Relaxed structures: Sc3BiSeTe5

Biaxial strain was applied to Sc3BiSeTe5 in the (100) plane. Positive strain is tensile. Indices refer to the conventional cell of the ordered crystal (Cm). The atoms and the rest of the lattice relaxed, so that the only stress is the imposed one.

Sc3BiSeTe5 (Cm), relaxed in vdW-DF2 (VASP):
{"group": "Cm", "cell": {"a": 21.37, "b": 4.274, "c": 7.49, "beta": 96.2}, "sites": [["Bi", "2a", 0.1039, 0, 0.7], ["Sc", "2a", 0.0763, 0.5, 0.1887], ["Sc", "2a", 0.4084, 0.5, 0.2937], ["Sc", "2a", 0.4099, 0, 0.8107], ["Se", "2a", 0.4949, 0.5, 0.015], ["Te", "2a", 0.1628, 0, 0.354], ["Te", "2a", 0.176, 0.5, 0.9235], ["Te", "2a", 0.3349, 0, 0.1094], ["Te", "2a", 0.3394, 0.5, 0.6168], ["Te", "2a", 0.4935, 0, 0.4882]]}

Sc3BiSeTe5 (Cm), -2% biaxial strain in the (100) plane, relaxed in r2SCAN+rVV10 (our DFT code):
{"group": "Cm", "cell": {"a": 20.816, "b": 4.03, "c": 7.068, "beta": 96.03}, "sites": [["Bi", "2a", 0.1041, 0, 0.7012], ["Sc", "2a", 0.077, 0.5, 0.184], ["Sc", "2a", 0.4082, 0.5, 0.2966], ["Sc", "2a", 0.4105, 0, 0.8121], ["Se", "2a", 0.4946, 0.5, 0.0084], ["Te", "2a", 0.1656, 0, 0.3547], ["Te", "2a", 0.1799, 0.5, 0.924], ["Te", "2a", 0.3308, 0, 0.1097], ["Te", "2a", 0.3348, 0.5, 0.6155], ["Te", "2a", 0.4947, 0, 0.4938]]}

Sc3BiSeTe5 (Cm), -2% biaxial strain in the (100) plane, relaxed in rVV10 (our DFT code):
{"group": "Cm", "cell": {"a": 20.861, "b": 4.08, "c": 7.153, "beta": 96.05}, "sites": [["Bi", "2a", 0.1055, 0, 0.7026], ["Sc", "2a", 0.0776, 0.5, 0.1844], ["Sc", "2a", 0.4073, 0.5, 0.2961], ["Sc", "2a", 0.4093, 0, 0.8111], ["Se", "2a", 0.4942, 0.5, 0.0082], ["Te", "2a", 0.1672, 0, 0.3532], ["Te", "2a", 0.1823, 0.5, 0.9273], ["Te", "2a", 0.3295, 0, 0.1095], ["Te", "2a", 0.333, 0.5, 0.6144], ["Te", "2a", 0.4941, 0, 0.4931]]}

Sc3BiSeTe5 (Cm), -2% biaxial strain in the (100) plane, relaxed in vdW-DF2 (VASP):
{"group": "Cm", "cell": {"a": 21.673, "b": 4.188, "c": 7.34, "beta": 96.0}, "sites": [["Bi", "2a", 0.1039, 0, 0.7015], ["Sc", "2a", 0.0759, 0.5, 0.1865], ["Sc", "2a", 0.4086, 0.5, 0.2954], ["Sc", "2a", 0.4105, 0, 0.8109], ["Se", "2a", 0.4947, 0.5, 0.0123], ["Te", "2a", 0.1627, 0, 0.3526], ["Te", "2a", 0.1773, 0.5, 0.9249], ["Te", "2a", 0.3344, 0, 0.1096], ["Te", "2a", 0.3383, 0.5, 0.6164], ["Te", "2a", 0.4936, 0, 0.49]]}

Sc3BiSeTe5 (Cm), -1% biaxial strain in the (100) plane, relaxed in r2SCAN+rVV10 (our DFT code):
{"group": "Cm", "cell": {"a": 20.671, "b": 4.072, "c": 7.14, "beta": 96.13}, "sites": [["Bi", "2a", 0.104, 0, 0.7004], ["Sc", "2a", 0.0771, 0.5, 0.1852], ["Sc", "2a", 0.4081, 0.5, 0.2959], ["Sc", "2a", 0.4104, 0, 0.8121], ["Se", "2a", 0.4948, 0.5, 0.0094], ["Te", "2a", 0.1655, 0, 0.3554], ["Te", "2a", 0.1791, 0.5, 0.9233], ["Te", "2a", 0.3311, 0, 0.1096], ["Te", "2a", 0.3353, 0.5, 0.6157], ["Te", "2a", 0.4946, 0, 0.4931]]}

Sc3BiSeTe5 (Cm), -1% biaxial strain in the (100) plane, relaxed in rVV10 (our DFT code):
{"group": "Cm", "cell": {"a": 20.704, "b": 4.122, "c": 7.226, "beta": 96.15}, "sites": [["Bi", "2a", 0.1055, 0, 0.7019], ["Sc", "2a", 0.0777, 0.5, 0.1857], ["Sc", "2a", 0.4072, 0.5, 0.2955], ["Sc", "2a", 0.4092, 0, 0.811], ["Se", "2a", 0.4944, 0.5, 0.0091], ["Te", "2a", 0.1672, 0, 0.3538], ["Te", "2a", 0.1816, 0.5, 0.9268], ["Te", "2a", 0.3297, 0, 0.1093], ["Te", "2a", 0.3335, 0.5, 0.6146], ["Te", "2a", 0.494, 0, 0.4924]]}

Sc3BiSeTe5 (Cm), -1% biaxial strain in the (100) plane, relaxed in vdW-DF2 (VASP):
{"group": "Cm", "cell": {"a": 21.521, "b": 4.231, "c": 7.415, "beta": 96.09}, "sites": [["Bi", "2a", 0.1039, 0, 0.7007], ["Sc", "2a", 0.0761, 0.5, 0.1876], ["Sc", "2a", 0.4085, 0.5, 0.2946], ["Sc", "2a", 0.4102, 0, 0.8108], ["Se", "2a", 0.4948, 0.5, 0.0136], ["Te", "2a", 0.1627, 0, 0.3532], ["Te", "2a", 0.1767, 0.5, 0.9242], ["Te", "2a", 0.3346, 0, 0.1096], ["Te", "2a", 0.3388, 0.5, 0.6166], ["Te", "2a", 0.4935, 0, 0.4892]]}

Sc3BiSeTe5 (Cm), +1% biaxial strain in the (100) plane, relaxed in r2SCAN+rVV10 (our DFT code):
{"group": "Cm", "cell": {"a": 20.388, "b": 4.154, "c": 7.284, "beta": 96.35}, "sites": [["Bi", "2a", 0.1038, 0, 0.6988], ["Sc", "2a", 0.0774, 0.5, 0.1875], ["Sc", "2a", 0.4079, 0.5, 0.2946], ["Sc", "2a", 0.4102, 0, 0.8121], ["Se", "2a", 0.495, 0.5, 0.0118], ["Te", "2a", 0.1654, 0, 0.3569], ["Te", "2a", 0.1776, 0.5, 0.9215], ["Te", "2a", 0.3318, 0, 0.1092], ["Te", "2a", 0.3365, 0.5, 0.6161], ["Te", "2a", 0.4944, 0, 0.4915]]}

Sc3BiSeTe5 (Cm), +1% biaxial strain in the (100) plane, relaxed in rVV10 (our DFT code):
{"group": "Cm", "cell": {"a": 20.394, "b": 4.205, "c": 7.372, "beta": 96.38}, "sites": [["Bi", "2a", 0.1053, 0, 0.7006], ["Sc", "2a", 0.078, 0.5, 0.188], ["Sc", "2a", 0.407, 0.5, 0.2939], ["Sc", "2a", 0.409, 0, 0.8109], ["Se", "2a", 0.4946, 0.5, 0.0114], ["Te", "2a", 0.1672, 0, 0.3555], ["Te", "2a", 0.1802, 0.5, 0.9252], ["Te", "2a", 0.3303, 0, 0.1087], ["Te", "2a", 0.3347, 0.5, 0.615], ["Te", "2a", 0.4938, 0, 0.4907]]}

Sc3BiSeTe5 (Cm), +1% biaxial strain in the (100) plane, relaxed in vdW-DF2 (VASP):
{"group": "Cm", "cell": {"a": 21.218, "b": 4.317, "c": 7.565, "beta": 96.33}, "sites": [["Bi", "2a", 0.3962, 0.5, 0.3005], ["Sc", "2a", 0.0904, 0.5, 0.1893], ["Sc", "2a", 0.0917, 0, 0.7072], ["Sc", "2a", 0.4234, 0, 0.8102], ["Se", "2a", 0.005, 0, 0.9836], ["Te", "2a", 0.0066, 0.5, 0.513], ["Te", "2a", 0.1601, 0, 0.3831], ["Te", "2a", 0.165, 0.5, 0.891], ["Te", "2a", 0.3246, 0, 0.0773], ["Te", "2a", 0.337, 0.5, 0.6449]]}

Sc3BiSeTe5 (Cm), +2% biaxial strain in the (100) plane, relaxed in r2SCAN+rVV10 (our DFT code):
{"group": "Cm", "cell": {"a": 20.238, "b": 4.195, "c": 7.356, "beta": 96.46}, "sites": [["Bi", "2a", 0.1036, 0, 0.6982], ["Sc", "2a", 0.0776, 0.5, 0.1886], ["Sc", "2a", 0.4078, 0.5, 0.2937], ["Sc", "2a", 0.4102, 0, 0.8121], ["Se", "2a", 0.4952, 0.5, 0.0133], ["Te", "2a", 0.1653, 0, 0.3581], ["Te", "2a", 0.1768, 0.5, 0.9203], ["Te", "2a", 0.332, 0, 0.1088], ["Te", "2a", 0.3373, 0.5, 0.6165], ["Te", "2a", 0.4943, 0, 0.4904]]}

Sc3BiSeTe5 (Cm), +2% biaxial strain in the (100) plane, relaxed in rVV10 (our DFT code):
{"group": "Cm", "cell": {"a": 20.235, "b": 4.247, "c": 7.445, "beta": 96.49}, "sites": [["Bi", "2a", 0.1053, 0, 0.7], ["Sc", "2a", 0.0782, 0.5, 0.1891], ["Sc", "2a", 0.4068, 0.5, 0.2931], ["Sc", "2a", 0.4088, 0, 0.8108], ["Se", "2a", 0.4947, 0.5, 0.0128], ["Te", "2a", 0.1673, 0, 0.3564], ["Te", "2a", 0.1796, 0.5, 0.9242], ["Te", "2a", 0.3305, 0, 0.1086], ["Te", "2a", 0.3352, 0.5, 0.6152], ["Te", "2a", 0.4937, 0, 0.4898]]}

Sc3BiSeTe5 (Cm), +2% biaxial strain in the (100) plane, relaxed in vdW-DF2 (VASP):
{"group": "Cm", "cell": {"a": 21.064, "b": 4.359, "c": 7.64, "beta": 96.42}, "sites": [["Bi", "2a", 0.1038, 0, 0.6987], ["Sc", "2a", 0.077, 0.5, 0.191], ["Sc", "2a", 0.4082, 0.5, 0.2916], ["Sc", "2a", 0.4091, 0, 0.8107], ["Se", "2a", 0.4951, 0.5, 0.0183], ["Te", "2a", 0.1631, 0, 0.356], ["Te", "2a", 0.1747, 0.5, 0.9215], ["Te", "2a", 0.3351, 0, 0.109], ["Te", "2a", 0.3405, 0.5, 0.6173], ["Te", "2a", 0.4934, 0, 0.4859]]}

Sc3BiSeTe5 (Cm), +2% biaxial strain in the (100) plane, other dimensions held, relaxed in r2SCAN+rVV10 (our DFT code):
{"group": "Cm", "cell": {"a": 20.532, "b": 4.195, "c": 7.356, "beta": 96.36}, "sites": [["Bi", "2a", 0.1027, 0, 0.6976], ["Sc", "2a", 0.0767, 0.5, 0.1882], ["Sc", "2a", 0.4086, 0.5, 0.294], ["Sc", "2a", 0.411, 0, 0.8128], ["Se", "2a", 0.4952, 0.5, 0.0135], ["Te", "2a", 0.1635, 0, 0.3569], ["Te", "2a", 0.1751, 0.5, 0.9198], ["Te", "2a", 0.3336, 0, 0.1095], ["Te", "2a", 0.3392, 0.5, 0.6173], ["Te", "2a", 0.4944, 0, 0.4903]]}

Sc3BiSeTe5 (Cm), +2% biaxial strain in the (100) plane, other dimensions held, relaxed in rVV10 (our DFT code):
{"group": "Cm", "cell": {"a": 20.553, "b": 4.247, "c": 7.445, "beta": 96.39}, "sites": [["Bi", "2a", 0.1046, 0, 0.6994], ["Sc", "2a", 0.0773, 0.5, 0.1887], ["Sc", "2a", 0.4076, 0.5, 0.2932], ["Sc", "2a", 0.4094, 0, 0.8116], ["Se", "2a", 0.4948, 0.5, 0.0132], ["Te", "2a", 0.1655, 0, 0.3549], ["Te", "2a", 0.178, 0.5, 0.9239], ["Te", "2a", 0.3319, 0, 0.1091], ["Te", "2a", 0.3371, 0.5, 0.6161], ["Te", "2a", 0.4938, 0, 0.4898]]}

Sc3BiSeTe5 (Cm), +2% biaxial strain in the (100) plane, other dimensions held, relaxed in vdW-DF2 (VASP):
{"group": "Cm", "cell": {"a": 21.379, "b": 4.359, "c": 7.64, "beta": 96.32}, "sites": [["Bi", "2a", 0.103, 0, 0.6983], ["Sc", "2a", 0.0759, 0.5, 0.1906], ["Sc", "2a", 0.4091, 0.5, 0.2918], ["Sc", "2a", 0.41, 0, 0.8114], ["Se", "2a", 0.4951, 0.5, 0.0185], ["Te", "2a", 0.1612, 0, 0.3547], ["Te", "2a", 0.1731, 0.5, 0.9212], ["Te", "2a", 0.3368, 0, 0.1096], ["Te", "2a", 0.3424, 0.5, 0.618], ["Te", "2a", 0.4935, 0, 0.4859]]}
